Ca2Rh3Sb (R-3m)

This crystal was built from Ca2Rh3As (R-3m) by replacing As by Sb.

We optimised the atoms and lattice with plane-wave r2SCAN in our DFT code, keeping the symmetry. For comparison we relaxed it with the hybrid HSE06 (our DFT code).

Computing times, on virtual CPUs of a shared AMD EPYC server
Method | k-points | One run
r2SCAN (our DFT code) | 9×9×9 | 53 s on 1 CPU
r2SCAN-L (VASP) | 9×9×9 | not given
r2SCAN+D3(BJ) (our DFT code) | 9×9×9 | 44 s on 1 CPU
HSE06 (our DFT code) | 7×7×7 | 44 s on 6 CPUs
PBEsol+DMFT (w2dynamics) | 8×8×8 | not given
One run is the wall time to compute the 6-atom cell from scratch, at fixed geometry with those k-points, plus any analysis of its bands, orbitals and charges, which differs between methods. DMFT's k-points and times are for primitive cells, which can have fewer atoms, and one run covers its bands and all the iterations of its loop.

The plasma energy is the unscreened one, from the bands' slopes on the Fermi surface, which was sampled on a fine grid of its own, and not on the k-mesh. It is not the plasmon's energy, which is shifted by transitions between bands. Among metals that have been measured, Drude fits to optical data mostly come within 10% of such values for simple and noble metals. They are up to about 40% lower for transition metals and their compounds, and lower still for strongly correlated ones. The mean over directions is a root mean square. The resistivity is only the part that phonons cause in a perfect, ordered crystal, by the Boltzmann equation with harmonic phonons and no thermal expansion. In tests, half of 74 compounds measured 1.1 to 2 times r2SCAN's value, or 1.2 to 2.1 times PBEsol's, in part from their defects. A quarter measured more, carbides often several times as much, and a few about a third less than was computed. The mean over directions is the inverse of the mean conductivity, and is near a polycrystal's value. HSE06 tends to make a metal's bands too wide and its moments too large, so a GGA is often nearer to measurement.

The crystal is trigonal, R-3m (No. 166, hexagonal axes), with a = 5.627 Å, c = 12.495 Å. Its sites are Ca 6c (0, 0, 0.3736); Sb 3a (0, 0, 0); Rh 9d (0, 1/2, 1/2).

At 0 K, r2SCAN finds no imaginary vibration in a supercell of 48 atoms.

Formation energy (eV/atom): r2SCAN gives −0.689, HSE06 gives −0.783
Volume per atom (Å³): r2SCAN gives 19.04, HSE06 gives 18.97
Resistivity from phonons at 300 K (mean over directions), in μΩ cm: r2SCAN gives 34.4
Drude plasma energy (mean over directions), in eV: r2SCAN gives 3.52

It has no band gap in r2SCAN, and the states at the Fermi level are mainly Rh d. It has none in HSE06 either. Local-orbital BLYP in the program SIESTA disagrees on the volume per atom, giving 20.62 Å³. Dynamical mean-field theory (PBEsol+DMFT in w2dynamics; U = 4.5 eV and J = 0.67 eV on Rh d; a static U of 2 eV on Sb p) describes the paramagnet at 600 K. Such results depend on U and J, and some true Mott insulators stay metals. The paramagnet is a Fermi liquid. It has a mass enhancement of 1.1 and no large unscreened d moment.